Computed properties of VNbN2 (Pmn21)

This crystal was derived from TaNbN2 (Pmn21; itself made from NbN by substitution) by replacing Ta by V.

Method
Our DFT code relaxed the cell in PBEsol, with our DFT code's soft PAW datasets, plane waves to 420 eV, Gaussian smearing of 0.1 eV. A copy was also relaxed with the machine-learned potential PET-OMat-S.

Computing times, on virtual CPUs of a shared Intel Xeon (Granite Rapids) server
Method | k-points | One run
PBEsol (our DFT code) | 11×6×6 | 84 s on 1 CPU
r2SCAN (VASP) | 11×6×6 | not given
PET-OMat-S | n/a | under 1 s on 1 CPU
One run is the wall time to compute the 8-atom cell from scratch, at fixed geometry with those k-points, plus any analysis of its bands, orbitals and charges, which differs between methods.

The density of states is a broadened average over interpolated bands, and can be 20% or more from the value at the Fermi level itself.

Structure
The crystal is orthorhombic, Pmn21 (No. 31), with a = 3.073 Å, b = 5.353 Å, c = 5.663 Å. Its sites are N 2a (0, 0.060, 0.850), 2a (0, 0.403, 0.373); Nb 2a (0, 0.397, 0.029); V 2a (0, 0.075, 0.518).

Properties
Property | Method and value
Formation energy (eV/atom) | PBEsol gives −0.888, PET-OMat-S gives −0.782
Volume per atom (Å³) | PBEsol gives 11.65, PET-OMat-S gives 12.16
Bulk modulus (GPa) | PBEsol gives 240, PET-OMat-S gives 195
Density of states at E_F (states/eV per atom) | PBEsol gives 0.46
Shear modulus (GPa) | PBEsol gives 57, PET-OMat-S gives 47
Debye temperature from elasticity (K) | PBEsol gives 452, PET-OMat-S gives 415
Highest phonon at Γ (cm⁻¹) | PBEsol gives 659, PET-OMat-S gives 597

It has no band gap in PBEsol, and the states at the Fermi level are mainly V d and Nb d.

Stability
At 0 K, PET-OMat-S finds no imaginary vibration in a supercell of 16 atoms.